Relaxed structures: TiN

One point defect at a time was put into strained TiN: N vacancy; Ti vacancy; N interstitial. The perfect cell has 32 atoms. Its lattice was held, and the atoms relaxed.

TiN (I4/mmm), under -4.5% of biaxial strain in the (001) plane, relaxed in LDA (Quantum ESPRESSO):
{"group": "I4/mmm", "cell": {"a": 2.821, "c": 4.252}, "sites": [["N", "2b", 0, 0, 0.5], ["Ti", "2a", 0, 0, 0]]}

A neutral N vacancy in TiN (I4/mmm), under -4.5% of biaxial strain in the (001) plane, 32-atom cell, relaxed in LDA (Quantum ESPRESSO):
{"group": "I4/mmm", "cell": {"a": 7.978, "c": 8.503}, "sites": [["N", "2b", 0, 0, 0.5], ["N", "4c", 0, 0.5, 0], ["N", "8h", 0.2485, 0.2485, 0], ["N", "16n", 0, 0.2494, 0.2494], ["Ti", "4d", 0, 0.5, 0.25], ["Ti", "4e", 0, 0, 0.2616], ["Ti", "8f", 0.25, 0.25, 0.25], ["Ti", "8i", 0, 0.2528, 0], ["Ti", "8j", 0, 0.2503, 0.5]]}

A neutral Ti vacancy in TiN (I4/mmm), under -4.5% of biaxial strain in the (001) plane, 32-atom cell, relaxed in LDA (Quantum ESPRESSO):
{"group": "I4/mmm", "cell": {"a": 7.978, "c": 8.503}, "sites": [["N", "4d", 0, 0.5, 0.25], ["N", "4e", 0, 0, 0.258], ["N", "8f", 0.25, 0.25, 0.25], ["N", "8i", 0, 0.2475, 0], ["N", "8j", 0, 0.25, 0.5], ["Ti", "2b", 0, 0, 0.5], ["Ti", "4c", 0, 0.5, 0], ["Ti", "8h", 0.2456, 0.2456, 0], ["Ti", "16n", 0, 0.2471, 0.2424]]}

A neutral N interstitial in TiN (I4/mmm), under -4.5% of biaxial strain in the (001) plane, 32-atom cell, relaxed in LDA (Quantum ESPRESSO):
{"group": "C2/m", "cell": {"a": 11.66, "b": 7.978, "c": 7.978, "beta": 133.18}, "sites": [["N", "2a", 0, 0, 0], ["N", "2b", 0, 0.5, 0], ["N", "2d", 0, 0.5, 0.5], ["N", "4i", 0.0687, 0, 0.6023], ["N", "4i", 0.243, 0.5, 0.9907], ["N", "4i", 0.247, 0.5, 0.4981], ["N", "8j", 0.0001, 0.2494, 0.7495], ["N", "8j", 0.2466, 0.2482, 0.2465], ["Ti", "4e", 0.25, 0.25, 0], ["Ti", "4f", 0.25, 0.25, 0.5], ["Ti", "4g", 0, 0.2473, 0], ["Ti", "4h", 0, 0.2433, 0.5], ["Ti", "4i", 0.0035, 0.5, 0.2565], ["Ti", "4i", 0.014, 0, 0.2586], ["Ti", "4i", 0.2185, 0.5, 0.2213], ["Ti", "4i", 0.2466, 0.5, 0.7484]]}
